Computed properties of In3Al4P4Sb3 (R3m)

The starting structure is that of AlP (F-43m), with 3/7 of the Al replaced by In and 3/7 of the P replaced by Sb in one ordered arrangement.

The geometry is from r2SCAN (VASP, 450 eV cutoff) under symmetry constraints. Values from PBEsol (VASP) and the machine-learned potential MACE-MPA-0 follow a separate relaxation.

Computing times, on virtual CPUs of a shared Intel Xeon server
Method | k-points | One run
r2SCAN (VASP) | 8×8×8 | 3 min on 12 CPUs
PBEsol (VASP) | 8×8×8 | 3.5 min on 8 CPUs
v2-sregTM (VASP) | 8×8×8 | 5.2 min on 6 CPUs
MACE-MPA-0 | n/a | under 1 s on 1 CPU
One run is the wall time to compute the 14-atom cell from scratch, at fixed geometry with those k-points, plus any analysis of its bands, orbitals and charges, which differs between methods.

The formation energy's elemental references include orthorhombic P. The density of states is a broadened average over interpolated bands, and can be 20% or more from the value at the Fermi level itself.

The crystal is trigonal (R3m). Its primitive cell in extended XYZ format, in Å:
14
Lattice="2.0865 3.6139 0 -2.0865 3.6139 0 0 -2.4093 24.3235" pbc="T T T"
Al 0 0 0.234
Al 0 4.819 13.415
Al 0 0 10.375
Al 0 4.819 3.276
P 0 0 23.894
P 0 0 12.752
P 0 2.409 9.716
P 0 0 2.608
In 0 0 21.344
In 0 2.409 17.316
In 0 2.409 7.165
Sb 0 2.409 20.096
Sb 0 4.819 16.07
Sb 0 4.819 5.923

Method | Formation energy (eV/atom) | Volume per atom (Å³) | Bulk modulus (GPa) | Density of states within 0.4 eV of E_F (states/eV per atom)
r2SCAN | −0.320 | 26.20 | n/a | 0.09
PBEsol | −0.176 | 25.88 | n/a | 0.14
MACE-MPA-0 | −0.221 | 26.22 | 61 | n/a

It has no band gap in r2SCAN.

At 0 K, MACE-MPA-0 finds a vibration that is very soft or unstable.